Relaxed structures: Hf2Zr3O10

Biaxial strain was applied to Hf2Zr3O10 in the (001) plane. Positive strain is tensile. The atoms and the rest of the lattice relaxed, so that the only stress is the imposed one.

Hf2Zr3O10 (I4/mmm), -0.5% biaxial strain in the (001) plane, relaxed in PBE (VASP):
{"group": "I4/mmm", "cell": {"a": 3.588, "c": 25.547}, "sites": [["Hf", "4e", 0, 0, 0.4001], ["O", "4d", 0, 0.5, 0.25], ["O", "8g", 0, 0.5, 0.0504], ["O", "8g", 0, 0.5, 0.1494], ["Zr", "2a", 0, 0, 0], ["Zr", "4e", 0, 0, 0.1998]]}

Hf2Zr3O10 (I4/mmm), -1% biaxial strain in the (001) plane, relaxed in PBE (VASP):
{"group": "I4/mmm", "cell": {"a": 3.57, "c": 25.594}, "sites": [["Hf", "4e", 0, 0, 0.4001], ["O", "4d", 0, 0.5, 0.25], ["O", "8g", 0, 0.5, 0.0504], ["O", "8g", 0, 0.5, 0.1494], ["Zr", "2a", 0, 0, 0], ["Zr", "4e", 0, 0, 0.1998]]}

Hf2Zr3O10 (I4/mmm), -1.5% biaxial strain in the (001) plane, relaxed in PBE (VASP):
{"group": "I4/mmm", "cell": {"a": 3.552, "c": 25.644}, "sites": [["Hf", "4e", 0, 0, 0.4001], ["O", "4d", 0, 0.5, 0.25], ["O", "8g", 0, 0.5, 0.0504], ["O", "8g", 0, 0.5, 0.1494], ["Zr", "2a", 0, 0, 0], ["Zr", "4e", 0, 0, 0.1998]]}

Hf2Zr3O10 (I4/mmm), -1.5% biaxial strain in the (001) plane, other dimensions held, relaxed in PBE (VASP):
{"group": "I4/mmm", "cell": {"a": 3.552, "c": 25.501}, "sites": [["Hf", "4e", 0, 0, 0.4001], ["O", "4d", 0, 0.5, 0.25], ["O", "8g", 0, 0.5, 0.0504], ["O", "8g", 0, 0.5, 0.1494], ["Zr", "2a", 0, 0, 0], ["Zr", "4e", 0, 0, 0.1998]]}
